Computed properties of Mn2Ni4MgSi (R-3m)

Mn2Ni4MgSi was modelled from Mn2Ni4HgSi (C2/m; itself made from Ni2MnGa by substitution) by replacing Hg by Mg.

How was it computed?
The geometry is from PBEsol (Quantum ESPRESSO, 45 Ry cutoff) under symmetry constraints. Values from the machine-learned potential SevenNet-l3i5 follow a separate relaxation.

Computing times, on virtual CPUs of a shared server
Method | k-points | One run
PBEsol (Quantum ESPRESSO) | 10×10×10 | 5.6 min on 16 CPUs
SevenNet-l3i5 | n/a | 1.1 s on 1 CPU
One run is the wall time to compute the 8-atom cell from scratch, at fixed geometry with those k-points, plus any analysis of its bands, orbitals and charges, which differs between methods.

The density of states is a broadened average over interpolated bands, and can be 20% or more from the value at the Fermi level itself. The formation energy's elemental references include antiferromagnetic fcc Mn. The spins were started parallel, and another order may lie lower.

Where are the atoms?
The crystal is trigonal (R-3m). Its primitive cell in extended XYZ format, in Å:
8
Lattice="3.492 -2.0211 0.2449 3.492 2.0211 0.2449 -2.7922 0 6.4554" pbc="T T T"
Si 0 0 0
Mn -0.346 0 4.936
Mn 4.538 0 2.01
Ni 4.355 0 4.618
Ni 1.915 0 6.057
Ni 2.277 0 0.889
Ni -0.163 0 2.327
Mg 2.096 0 3.473

What is known of its stability?
At 0 K, SevenNet-l3i5 finds it unstable, with imaginary vibration in a supercell of 32 atoms (down to 43i cm⁻¹).

What does the calculation predict?
Property | Method and value
Formation energy (eV/atom) | PBEsol gives −0.228, SevenNet-l3i5 gives −0.294
Spin moment per atom (μB) | PBEsol gives 1.01
Volume per atom (Å³) | PBEsol gives 11.74, SevenNet-l3i5 gives 12.15
Bulk modulus (GPa) | SevenNet-l3i5 gives 124
Density of states at E_F (states/eV per atom) | PBEsol gives 0.64

It has no band gap in PBEsol, and the states at the Fermi level are mainly Ni d and Mn d.